Relaxed structures: GaAlP2

Biaxial strain was applied to GaAlP2 in the (0001) plane. Positive strain is tensile. The atoms and the rest of the lattice relaxed, so that the only stress is the imposed one.

GaAlP2 (R-3m), relaxed in PBEsol (Quantum ESPRESSO):
{"group": "R-3m", "cell": {"a": 3.837, "c": 38.702}, "sites": [["Al", "6c", 0, 0, 0.4665], ["Ga", "6c", 0, 0, 0.0316], ["P", "6c", 0, 0, 0.2226], ["P", "6c", 0, 0, 0.2798]]}

GaAlP2 (R-3m), relaxed in LDA (VASP):
{"group": "R-3m", "cell": {"a": 3.813, "c": 38.487}, "sites": [["Al", "6c", 0, 0, 0.4665], ["Ga", "6c", 0, 0, 0.0315], ["P", "6c", 0, 0, 0.2228], ["P", "6c", 0, 0, 0.2801]]}

GaAlP2 (R-3m), relaxed in SOGGA (VASP):
{"group": "R-3m", "cell": {"a": 3.823, "c": 38.66}, "sites": [["Al", "6c", 0, 0, 0.4664], ["Ga", "6c", 0, 0, 0.0316], ["P", "6c", 0, 0, 0.2229], ["P", "6c", 0, 0, 0.2799]]}

GaAlP2 (R-3m), +1% biaxial strain in the (0001) plane, relaxed in PBEsol (Quantum ESPRESSO):
{"group": "R-3m", "cell": {"a": 3.875, "c": 38.56}, "sites": [["Al", "6c", 0, 0, 0.4664], ["Ga", "6c", 0, 0, 0.0318], ["P", "6c", 0, 0, 0.2224], ["P", "6c", 0, 0, 0.2799]]}

GaAlP2 (R-3m), +1% biaxial strain in the (0001) plane, relaxed in LDA (VASP):
{"group": "R-3m", "cell": {"a": 3.852, "c": 38.345}, "sites": [["Al", "6c", 0, 0, 0.4663], ["Ga", "6c", 0, 0, 0.0316], ["P", "6c", 0, 0, 0.2226], ["P", "6c", 0, 0, 0.2802]]}

GaAlP2 (R-3m), +1% biaxial strain in the (0001) plane, relaxed in SOGGA (VASP):
{"group": "R-3m", "cell": {"a": 3.861, "c": 38.51}, "sites": [["Al", "6c", 0, 0, 0.4663], ["Ga", "6c", 0, 0, 0.0317], ["P", "6c", 0, 0, 0.2227], ["P", "6c", 0, 0, 0.28]]}

GaAlP2 (R-3m), +1% biaxial strain in the (0001) plane, relaxed in r2SCAN (VASP):
{"group": "R-3m", "cell": {"a": 3.887, "c": 38.619}, "sites": [["Al", "6c", 0, 0, 0.4663], ["Ga", "6c", 0, 0, 0.0318], ["P", "6c", 0, 0, 0.2224], ["P", "6c", 0, 0, 0.2797]]}

GaAlP2 (R-3m), +2% biaxial strain in the (0001) plane, relaxed in PBEsol (Quantum ESPRESSO):
{"group": "R-3m", "cell": {"a": 3.914, "c": 38.426}, "sites": [["Al", "6c", 0, 0, 0.4663], ["Ga", "6c", 0, 0, 0.0319], ["P", "6c", 0, 0, 0.2222], ["P", "6c", 0, 0, 0.2799]]}

GaAlP2 (R-3m), +2% biaxial strain in the (0001) plane, relaxed in LDA (VASP):
{"group": "R-3m", "cell": {"a": 3.89, "c": 38.21}, "sites": [["Al", "6c", 0, 0, 0.4662], ["Ga", "6c", 0, 0, 0.0317], ["P", "6c", 0, 0, 0.2224], ["P", "6c", 0, 0, 0.2803]]}

GaAlP2 (R-3m), +2% biaxial strain in the (0001) plane, relaxed in SOGGA (VASP):
{"group": "R-3m", "cell": {"a": 3.899, "c": 38.367}, "sites": [["Al", "6c", 0, 0, 0.4662], ["Ga", "6c", 0, 0, 0.0319], ["P", "6c", 0, 0, 0.2224], ["P", "6c", 0, 0, 0.2801]]}

GaAlP2 (R-3m), +2% biaxial strain in the (0001) plane, relaxed in r2SCAN (VASP):
{"group": "R-3m", "cell": {"a": 3.925, "c": 38.498}, "sites": [["Al", "6c", 0, 0, 0.4662], ["Ga", "6c", 0, 0, 0.0319], ["P", "6c", 0, 0, 0.2222], ["P", "6c", 0, 0, 0.2798]]}

GaAlP2 (R-3m), +3% biaxial strain in the (0001) plane, relaxed in PBEsol (Quantum ESPRESSO):
{"group": "R-3m", "cell": {"a": 3.952, "c": 38.297}, "sites": [["Al", "6c", 0, 0, 0.4662], ["Ga", "6c", 0, 0, 0.032], ["P", "6c", 0, 0, 0.222], ["P", "6c", 0, 0, 0.28]]}

GaAlP2 (R-3m), +3% biaxial strain in the (0001) plane, relaxed in LDA (VASP):
{"group": "R-3m", "cell": {"a": 3.928, "c": 38.082}, "sites": [["Al", "6c", 0, 0, 0.4661], ["Ga", "6c", 0, 0, 0.0319], ["P", "6c", 0, 0, 0.2222], ["P", "6c", 0, 0, 0.2803]]}

GaAlP2 (R-3m), +3% biaxial strain in the (0001) plane, relaxed in SOGGA (VASP):
{"group": "R-3m", "cell": {"a": 3.938, "c": 38.231}, "sites": [["Al", "6c", 0, 0, 0.4661], ["Ga", "6c", 0, 0, 0.032], ["P", "6c", 0, 0, 0.2222], ["P", "6c", 0, 0, 0.2801]]}

GaAlP2 (R-3m), +3% biaxial strain in the (0001) plane, relaxed in r2SCAN (VASP):
{"group": "R-3m", "cell": {"a": 3.964, "c": 38.378}, "sites": [["Al", "6c", 0, 0, 0.4661], ["Ga", "6c", 0, 0, 0.032], ["P", "6c", 0, 0, 0.222], ["P", "6c", 0, 0, 0.2798]]}

GaAlP2 (R-3m), +3% biaxial strain in the (0001) plane, other dimensions held, relaxed in PBEsol (Quantum ESPRESSO):
{"group": "R-3m", "cell": {"a": 3.952, "c": 38.703}, "sites": [["Al", "6c", 0, 0, 0.4662], ["Ga", "6c", 0, 0, 0.032], ["P", "6c", 0, 0, 0.2222], ["P", "6c", 0, 0, 0.2799]]}

GaAlP2 (R-3m), +3% biaxial strain in the (0001) plane, other dimensions held, relaxed in LDA (VASP):
{"group": "R-3m", "cell": {"a": 3.928, "c": 38.486}, "sites": [["Al", "6c", 0, 0, 0.4661], ["Ga", "6c", 0, 0, 0.0318], ["P", "6c", 0, 0, 0.2224], ["P", "6c", 0, 0, 0.2802]]}

GaAlP2 (R-3m), +3% biaxial strain in the (0001) plane, other dimensions held, relaxed in SOGGA (VASP):
{"group": "R-3m", "cell": {"a": 3.938, "c": 38.66}, "sites": [["Al", "6c", 0, 0, 0.4661], ["Ga", "6c", 0, 0, 0.0319], ["P", "6c", 0, 0, 0.2225], ["P", "6c", 0, 0, 0.28]]}

GaAlP2 (R-3m), +3% biaxial strain in the (0001) plane, other dimensions held, relaxed in r2SCAN (VASP):
{"group": "R-3m", "cell": {"a": 3.964, "c": 38.744}, "sites": [["Al", "6c", 0, 0, 0.4661], ["Ga", "6c", 0, 0, 0.032], ["P", "6c", 0, 0, 0.2222], ["P", "6c", 0, 0, 0.2797]]}
